Relaxed structures: CoPt7

Biaxial strain was applied to CoPt7 in the (001) plane. Positive strain is tensile. The atoms and the rest of the lattice relaxed, so that the only stress is the imposed one.

CoPt7 (Fm-3m), spin-polarized, relaxed in LDA (our DFT code):
{"group": "Fm-3m", "cell": {"a": 7.708}, "sites": [["Co", "4a", 0, 0, 0], ["Pt", "4b", 0, 0, 0.5], ["Pt", "24d", 0, 0.25, 0.25]]}

CoPt7 (Fm-3m), -2% biaxial strain in the (001) plane, spin-polarized, relaxed in PBEsol (VASP) (doubtful):
{"group": "I4/mmm", "cell": {"a": 5.375, "c": 7.942}, "sites": [["Co", "2a", 0, 0, 0], ["Pt", "2b", 0, 0, 0.5], ["Pt", "4c", 0, 0.5, 0], ["Pt", "8f", 0.25, 0.25, 0.25]]}

CoPt7 (Fm-3m), -2% biaxial strain in the (001) plane, spin-polarized, relaxed in LDA (our DFT code) (doubtful):
{"group": "I4/mmm", "cell": {"a": 5.341, "c": 7.894}, "sites": [["Co", "2a", 0, 0, 0], ["Pt", "2b", 0, 0, 0.5], ["Pt", "4c", 0, 0.5, 0], ["Pt", "8f", 0.25, 0.25, 0.25]]}

CoPt7 (Fm-3m), -2% biaxial strain in the (001) plane, spin-polarized, relaxed in r2SCAN (our DFT code) (doubtful):
{"group": "I4/mmm", "cell": {"a": 5.419, "c": 8.008}, "sites": [["Co", "2a", 0, 0, 0], ["Pt", "2b", 0, 0, 0.5], ["Pt", "4c", 0, 0.5, 0], ["Pt", "8f", 0.25, 0.25, 0.25]]}

CoPt7 (Fm-3m), -2% biaxial strain in the (001) plane, spin-polarized, relaxed in HSE06 (our DFT code) (doubtful):
{"group": "I4/mmm", "cell": {"a": 5.417, "c": 8.012}, "sites": [["Co", "2a", 0, 0, 0], ["Pt", "2b", 0, 0, 0.5], ["Pt", "4c", 0, 0.5, 0], ["Pt", "8f", 0.25, 0.25, 0.25]]}

CoPt7 (Fm-3m), -2% biaxial strain in the (001) plane, spin-polarized, relaxed in HISS (our DFT code) (doubtful):
{"group": "I4/mmm", "cell": {"a": 5.406, "c": 7.988}, "sites": [["Co", "2a", 0, 0, 0], ["Pt", "2b", 0, 0, 0.5], ["Pt", "4c", 0, 0.5, 0], ["Pt", "8f", 0.25, 0.25, 0.25]]}

CoPt7 (Fm-3m), -1% biaxial strain in the (001) plane, spin-polarized, relaxed in PBEsol (VASP):
{"group": "I4/mmm", "cell": {"a": 5.43, "c": 7.85}, "sites": [["Co", "2a", 0, 0, 0], ["Pt", "2b", 0, 0, 0.5], ["Pt", "4c", 0, 0.5, 0], ["Pt", "8f", 0.25, 0.25, 0.25]]}

CoPt7 (Fm-3m), -1% biaxial strain in the (001) plane, spin-polarized, relaxed in LDA (our DFT code):
{"group": "I4/mmm", "cell": {"a": 5.395, "c": 7.801}, "sites": [["Co", "2a", 0, 0, 0], ["Pt", "2b", 0, 0, 0.5], ["Pt", "4c", 0, 0.5, 0], ["Pt", "8f", 0.25, 0.25, 0.25]]}

CoPt7 (Fm-3m), -1% biaxial strain in the (001) plane, spin-polarized, relaxed in r2SCAN (our DFT code):
{"group": "I4/mmm", "cell": {"a": 5.475, "c": 7.915}, "sites": [["Co", "2a", 0, 0, 0], ["Pt", "2b", 0, 0, 0.5], ["Pt", "4c", 0, 0.5, 0], ["Pt", "8f", 0.25, 0.25, 0.25]]}

CoPt7 (Fm-3m), -1% biaxial strain in the (001) plane, spin-polarized, relaxed in HSE06 (our DFT code) (doubtful):
{"group": "I4/mmm", "cell": {"a": 5.472, "c": 7.915}, "sites": [["Co", "2a", 0, 0, 0], ["Pt", "2b", 0, 0, 0.5], ["Pt", "4c", 0, 0.5, 0], ["Pt", "8f", 0.25, 0.25, 0.25]]}

CoPt7 (Fm-3m), -1% biaxial strain in the (001) plane, spin-polarized, relaxed in HISS (our DFT code) (doubtful):
{"group": "I4/mmm", "cell": {"a": 5.462, "c": 7.891}, "sites": [["Co", "2a", 0, 0, 0], ["Pt", "2b", 0, 0, 0.5], ["Pt", "4c", 0, 0.5, 0], ["Pt", "8f", 0.25, 0.25, 0.25]]}

CoPt7 (Fm-3m), +1% biaxial strain in the (001) plane, spin-polarized, relaxed in PBEsol (VASP):
{"group": "I4/mmm", "cell": {"a": 5.539, "c": 7.662}, "sites": [["Co", "2a", 0, 0, 0], ["Pt", "2b", 0, 0, 0.5], ["Pt", "4c", 0, 0.5, 0], ["Pt", "8f", 0.25, 0.25, 0.25]]}

CoPt7 (Fm-3m), +1% biaxial strain in the (001) plane, spin-polarized, relaxed in LDA (our DFT code):
{"group": "I4/mmm", "cell": {"a": 5.504, "c": 7.613}, "sites": [["Co", "2a", 0, 0, 0], ["Pt", "2b", 0, 0, 0.5], ["Pt", "4c", 0, 0.5, 0], ["Pt", "8f", 0.25, 0.25, 0.25]]}

CoPt7 (Fm-3m), +1% biaxial strain in the (001) plane, spin-polarized, relaxed in r2SCAN (our DFT code):
{"group": "I4/mmm", "cell": {"a": 5.585, "c": 7.725}, "sites": [["Co", "2a", 0, 0, 0], ["Pt", "2b", 0, 0, 0.5], ["Pt", "4c", 0, 0.5, 0], ["Pt", "8f", 0.25, 0.25, 0.25]]}

CoPt7 (Fm-3m), +1% biaxial strain in the (001) plane, spin-polarized, relaxed in HSE06 (our DFT code) (doubtful):
{"group": "I4/mmm", "cell": {"a": 5.582, "c": 7.719}, "sites": [["Co", "2a", 0, 0, 0], ["Pt", "2b", 0, 0, 0.5], ["Pt", "4c", 0, 0.5, 0], ["Pt", "8f", 0.25, 0.25, 0.25]]}

CoPt7 (Fm-3m), +1% biaxial strain in the (001) plane, spin-polarized, relaxed in HISS (our DFT code) (doubtful):
{"group": "I4/mmm", "cell": {"a": 5.572, "c": 7.712}, "sites": [["Co", "2a", 0, 0, 0], ["Pt", "2b", 0, 0, 0.5], ["Pt", "4c", 0, 0.5, 0], ["Pt", "8f", 0.25, 0.25, 0.25]]}

CoPt7 (Fm-3m), +2% biaxial strain in the (001) plane, spin-polarized, relaxed in PBEsol (VASP):
{"group": "I4/mmm", "cell": {"a": 5.594, "c": 7.565}, "sites": [["Co", "2a", 0, 0, 0], ["Pt", "2b", 0, 0, 0.5], ["Pt", "4c", 0, 0.5, 0], ["Pt", "8f", 0.25, 0.25, 0.25]]}

CoPt7 (Fm-3m), +2% biaxial strain in the (001) plane, spin-polarized, relaxed in LDA (our DFT code):
{"group": "I4/mmm", "cell": {"a": 5.559, "c": 7.515}, "sites": [["Co", "2a", 0, 0, 0], ["Pt", "2b", 0, 0, 0.5], ["Pt", "4c", 0, 0.5, 0], ["Pt", "8f", 0.25, 0.25, 0.25]]}

CoPt7 (Fm-3m), +2% biaxial strain in the (001) plane, spin-polarized, relaxed in MS0 (VASP):
{"group": "I4/mmm", "cell": {"a": 5.56, "c": 7.523}, "sites": [["Co", "2a", 0, 0, 0], ["Pt", "2b", 0, 0, 0.5], ["Pt", "4c", 0, 0.5, 0], ["Pt", "8f", 0.25, 0.25, 0.25]]}

CoPt7 (Fm-3m), +2% biaxial strain in the (001) plane, spin-polarized, relaxed in r2SCAN (our DFT code):
{"group": "I4/mmm", "cell": {"a": 5.641, "c": 7.629}, "sites": [["Co", "2a", 0, 0, 0], ["Pt", "2b", 0, 0, 0.5], ["Pt", "4c", 0, 0.5, 0], ["Pt", "8f", 0.25, 0.25, 0.25]]}

CoPt7 (Fm-3m), +2% biaxial strain in the (001) plane, spin-polarized, relaxed in HSE06 (our DFT code) (doubtful):
{"group": "I4/mmm", "cell": {"a": 5.638, "c": 7.622}, "sites": [["Co", "2a", 0, 0, 0], ["Pt", "2b", 0, 0, 0.5], ["Pt", "4c", 0, 0.5, 0], ["Pt", "8f", 0.25, 0.25, 0.25]]}

CoPt7 (Fm-3m), +2% biaxial strain in the (001) plane, spin-polarized, relaxed in HISS (our DFT code) (doubtful):
{"group": "I4/mmm", "cell": {"a": 5.627, "c": 7.613}, "sites": [["Co", "2a", 0, 0, 0], ["Pt", "2b", 0, 0, 0.5], ["Pt", "4c", 0, 0.5, 0], ["Pt", "8f", 0.25, 0.25, 0.25]]}

CoPt7 (Fm-3m), +2% biaxial strain in the (001) plane, other dimensions held, spin-polarized, relaxed in PBEsol (VASP):
{"group": "I4/mmm", "cell": {"a": 5.594, "c": 7.756}, "sites": [["Co", "2a", 0, 0, 0], ["Pt", "2b", 0, 0, 0.5], ["Pt", "4c", 0, 0.5, 0], ["Pt", "8f", 0.25, 0.25, 0.25]]}

CoPt7 (Fm-3m), +2% biaxial strain in the (001) plane, other dimensions held, spin-polarized, relaxed in LDA (our DFT code):
{"group": "I4/mmm", "cell": {"a": 5.559, "c": 7.707}, "sites": [["Co", "2a", 0, 0, 0], ["Pt", "2b", 0, 0, 0.5], ["Pt", "4c", 0, 0.5, 0], ["Pt", "8f", 0.25, 0.25, 0.25]]}

CoPt7 (Fm-3m), +2% biaxial strain in the (001) plane, other dimensions held, spin-polarized, relaxed in r2SCAN (our DFT code):
{"group": "I4/mmm", "cell": {"a": 5.641, "c": 7.821}, "sites": [["Co", "2a", 0, 0, 0], ["Pt", "2b", 0, 0, 0.5], ["Pt", "4c", 0, 0.5, 0], ["Pt", "8f", 0.25, 0.25, 0.25]]}

CoPt7 (Fm-3m), +2% biaxial strain in the (001) plane, other dimensions held, spin-polarized, relaxed in HSE06 (our DFT code) (doubtful):
{"group": "I4/mmm", "cell": {"a": 5.638, "c": 7.817}, "sites": [["Co", "2a", 0, 0, 0], ["Pt", "2b", 0, 0, 0.5], ["Pt", "4c", 0, 0.5, 0], ["Pt", "8f", 0.25, 0.25, 0.25]]}

CoPt7 (Fm-3m), +2% biaxial strain in the (001) plane, other dimensions held, spin-polarized, relaxed in HISS (our DFT code) (doubtful):
{"group": "I4/mmm", "cell": {"a": 5.627, "c": 7.802}, "sites": [["Co", "2a", 0, 0, 0], ["Pt", "2b", 0, 0, 0.5], ["Pt", "4c", 0, 0.5, 0], ["Pt", "8f", 0.25, 0.25, 0.25]]}
